Relaxed structures: SnSi5C3Ge3

The amount of Al in SnSi5C3Ge3 was varied, by putting it in place of one Si atom (site 3 of 5) in cells of 24 and 12 atoms. In each cell the atoms and the lattice relaxed.

SnSi5C3Ge3 (Pm), relaxed in PBE (GPAW):
{"group": "Pm", "cell": {"a": 6.375, "b": 3.575, "c": 8.599, "beta": 90.83}, "sites": [["C", "1a", 0.321, 0, 0.3372], ["C", "1b", 0.2033, 0.5, 0.6504], ["C", "1b", 0.4376, 0.5, 0.0297], ["Ge", "1a", 0.0161, 0, 0.9821], ["Ge", "1a", 0.6748, 0, 0.664], ["Ge", "1b", 0.8231, 0.5, 0.3284], ["Si", "1a", 0.0427, 0, 0.2522], ["Si", "1a", 0.3209, 0, 0.5613], ["Si", "1b", 0.2039, 0.5, 0.8815], ["Si", "1b", 0.4417, 0.5, 0.253], ["Si", "1b", 0.9007, 0.5, 0.6004], ["Sn", "1a", 0.6141, 0, 0.9599]]}

Al substituting for Si (site 3 of 5) in SnSi5C3Ge3 (Pm), 10% Al, relaxed in PBE (GPAW):
24
Lattice="0 -6.9945 0 6.433 -3.4973 -0.0593 -0.0826 3.4973 8.7237" pbc="T T T"
C 2.787 -5.246 0.237
C 2.857 -1.749 0.313
Si 2.812 -5.246 2.166
Si 0.261 -3.51 2.206
Si 2.842 -1.749 2.186
Si 0.261 0.013 2.206
Ge 5.256 -5.246 2.838
C 2.043 -3.485 2.914
Ge 5.246 -1.749 2.871
C 2.043 -0.012 2.914
Si 2.009 -3.514 4.844
Si 2.009 0.017 4.844
Si 5.739 -5.246 5.183
Si 5.755 -1.749 5.178
C 1.248 -5.246 5.53
C 1.236 -1.749 5.663
Ge 4.258 -6.998 5.772
Ge 4.258 -3.494 5.772
Al 1.385 1.749 7.57
Si 1.232 -1.749 7.684
Sn 3.874 -3.505 8.344
Sn 3.874 0.008 8.344
Ge -0.014 -3.548 8.616
Ge -0.014 0.05 8.616

Al substituting for Si (site 3 of 5) in SnSi5C3Ge3 (Pm), 20% Al, relaxed in PBE (GPAW):
12
Lattice="0 -3.4459 0 -6.4491 0 0.0583 0.0801 0 -8.8607" pbc="T T T"
C -3.528 -1.723 -8.476
Si -3.528 -1.723 -6.596
Si -6.105 0 -6.551
Ge -1.12 -1.723 -5.862
C -4.313 0 -5.851
Si -4.367 0 -3.919
Si -0.609 -1.723 -3.547
C -5.133 -1.723 -3.188
Ge -2.131 0 -2.908
Al -4.995 -1.723 -1.115
Sn -2.48 0 -0.299
Ge -6.392 0 -0.012
